Relaxed structures: TiSi2O6

The Si and Ti atoms of TiSi2O6 were arranged in different patterns on the sites that they share. All patterns used one cell of 18 atoms with 6 of these sites, and the atoms and the lattice relaxed.

TiSi2O6 (C222), C222 order with 67% unlike pairs, relaxed in PBE (GPAW):
{"group": "C222", "cell": {"a": 5.2, "b": 9.513, "c": 5.874}, "sites": [["O", "4h", 0, 0.2159, 0.5], ["O", "8l", 0.1969, 0.388, 0.1795], ["Si", "4k", 0.25, 0.25, 0.3407], ["Ti", "2b", 0, 0.5, 0]]}

TiSi2O6 (C222), P2 order with 67% unlike pairs, relaxed in PBE (GPAW):
{"group": "C222", "cell": {"a": 5.2, "b": 9.513, "c": 5.874}, "sites": [["O", "4h", 0, 0.216, 0.5], ["O", "8l", 0.197, 0.388, 0.1795], ["Si", "4k", 0.25, 0.25, 0.3407], ["Ti", "2b", 0, 0.5, 0]]}

TiSi2O6 (C222), C222 order with 33% unlike pairs, unstable to distortion according to a learned potential, relaxed in PBE (GPAW):
{"group": "C222", "cell": {"a": 5.303, "b": 9.155, "c": 11.848}, "sites": [["O", "4g", 0, 0.2076, 0], ["O", "4h", 0, 0.2009, 0.5], ["O", "8l", 0.1801, 0.3937, 0.8484], ["O", "8l", 0.1818, 0.4026, 0.311], ["Si", "4j", 0, 0.5, 0.2287], ["Si", "4k", 0.25, 0.25, 0.9247], ["Ti", "4k", 0.25, 0.25, 0.4034]]}

TiSi2O6 (C222), P2 order with 33% unlike pairs, unstable to distortion according to a learned potential, relaxed in PBE (GPAW):
{"group": "C222", "cell": {"a": 5.303, "b": 9.156, "c": 11.847}, "sites": [["O", "4g", 0, 0.201, 0], ["O", "4h", 0, 0.2076, 0.5], ["O", "8l", 0.1801, 0.3937, 0.3484], ["O", "8l", 0.1818, 0.4026, 0.811], ["Si", "4j", 0, 0.5, 0.2713], ["Si", "4k", 0.25, 0.25, 0.4247], ["Ti", "4k", 0.25, 0.25, 0.9034]]}
